Computed properties of Zn5Se2Te3 (Imm2)

The starting structure is that of ZnTe (F-43m), with 2/5 of the Te replaced by Se in one ordered arrangement.

Structure relaxed by r2SCAN in the program VASP. Also run on that structure: the hybrid HSE06 (VASP). Relaxed separately: PBEsol (GPAW) and the machine-learned potential MACE-MPA-0.

Computing times, on virtual CPUs of a shared AMD EPYC server
Method | k-points | One run
r2SCAN (VASP) | 6×6×6 | not given
r2SCAN (GPAW) | 6×6×6 | 35 min on 8 CPUs
PBEsol (GPAW) | 6×6×6 | 10 min on 8 CPUs
LMBJ (VASP) | 6×6×6 | not given
HSE06 (VASP) | 3×3×3 | not given
M06-SX (VASP) | 3×3×3 | not given
MACE-MPA-0 | n/a | under 1 s on 1 CPU
One run is the wall time to compute the 10-atom cell from scratch, at fixed geometry with those k-points, plus any analysis of its bands, orbitals and charges, which differs between methods.

Spin-orbit coupling is left out of the properties listed below, though the crystal holds Te.

Orthorhombic, Imm2 (No. 44), with a = 4.203 Å, b = 21.020 Å, c = 5.911 Å
Zn 4d (0, 0.1066, 0.514), 4d (0, 0.2938, 0.481), 2b (1/2, 0, 0.013)
Se 4d (0, 0.2035, 0.749)
Te 2a (0, 0, 0.751), 4d (0, 0.3943, 0.750)

Property | Method and value
Band gap (eV) | r2SCAN gives 1.42, HSE06 gives 1.90, PBEsol gives 0.89
Formation energy (eV/atom) | r2SCAN gives −0.661, PBEsol gives −0.493, MACE-MPA-0 gives −0.569
Volume per atom (Å³) | r2SCAN gives 26.11, PBEsol gives 25.47, MACE-MPA-0 gives 27.26
Bulk modulus (GPa) | MACE-MPA-0 gives 47
Harmonic-mean electron mass (m_e) | r2SCAN gives 0.117
Harmonic-mean hole mass (m_e) | r2SCAN gives 0.38

In r2SCAN the gap is nearly direct; the valence edge is mainly Te p; the conduction edge is mainly Zn s and Te s. The force field Stillinger-Weber disagrees on the bulk modulus, giving 69 GPa.

A sample of this composition has been made, with a cell that fits F-43m (Suthagar et al., 2012).

At 0 K, MACE-MPA-0 finds no imaginary vibration in a supercell of 80 atoms.